Computed properties of TiTa4C4 (I4/m)

TiTa4C4 was modelled from TiNb4C4 (I4/m) by replacing Nb by Ta.

How was it computed?
The geometry is from r2SCAN (our DFT code, 500 eV cutoff) under symmetry constraints. Single-point runs followed with the hybrid HSE06 (our DFT code) and the hybrid HISS+SOC (our DFT code). Values from the machine-learned potential PET-OMat-S follow a separate relaxation.

Computing times, on virtual CPUs of a shared AMD EPYC server
Method | k-points | One run
r2SCAN (our DFT code) | 8×8×8 | 56 s on 1 CPU
r2SCAN (GPAW) | 8×8×8 | not given
OFR2 (VASP) | 8×8×8 | not given
LAK (VASP) | 8×8×8 | not given
HSE06 (our DFT code) | 8×8×8 | 38 s on 8 CPUs
HISS+SOC (our DFT code) | 8×8×8 | 2.5 min on 16 CPUs
PET-OMat-S | n/a | under 1 s on 1 CPU
PBEsol+DMFT (w2dynamics) | 10×10×10 | not given
One run is the wall time to compute the 9-atom cell from scratch, at fixed geometry with those k-points, plus any analysis of its bands, orbitals and charges, which differs between methods. DMFT's k-points and times are for primitive cells, which can have fewer atoms, and one run covers its bands and all the iterations of its loop.

The formation energy's elemental references include diamond-cubic C. HSE06 tends to make a metal's bands too wide and its moments too large, so a GGA is often nearer to measurement. HISS+SOC tends to make a metal's bands too wide and its moments too large, so a GGA is often nearer to measurement. HISS is a doubly range-separated hybrid on PBE, with exact exchange only at middle range. The density of states is a broadened average over interpolated bands, and can be 20% or more from the value at the Fermi level itself.

Where are the atoms?
data_TiTa4C4
_symmetry_space_group_name_H-M 'I4/m'
_symmetry_Int_Tables_number 87
_cell_length_a 6.988
_cell_length_b 6.988
_cell_length_c 4.454
_cell_angle_alpha 90
_cell_angle_beta 90
_cell_angle_gamma 90
loop_
_atom_site_label
_atom_site_fract_x
_atom_site_fract_y
_atom_site_fract_z
C1 0.297 0.0974 0
Ti1 0 0 0
Ta1 0.1876 0.3867 0

What does the calculation predict?
Property | Method and value
Formation energy (eV/atom) | r2SCAN gives −0.819, PET-OMat-S gives −0.732
Volume per atom (Å³) | r2SCAN gives 12.08, PET-OMat-S gives 12.22
Bulk modulus (GPa) | PET-OMat-S gives 249
Density of states within 0.4 eV of E_F (states/eV per atom) | r2SCAN gives 0.38, HSE06 gives 0.30, HISS+SOC gives 0.25

It has no band gap in r2SCAN, and the states at the Fermi level are mainly Ta d and Ti d. It has none in HSE06 or HISS+SOC either. Dynamical mean-field theory (PBEsol+DMFT in w2dynamics; U = 3.7 eV and J = 0.57 eV on Ti d) describes the paramagnet at 600 K. Such results depend on U and J. The paramagnet is a Fermi liquid. It has a mass enhancement of 1.1 and no large unscreened d moment.

What is known of its stability?
At 0 K, PET-OMat-S finds no imaginary vibration in a supercell of 72 atoms.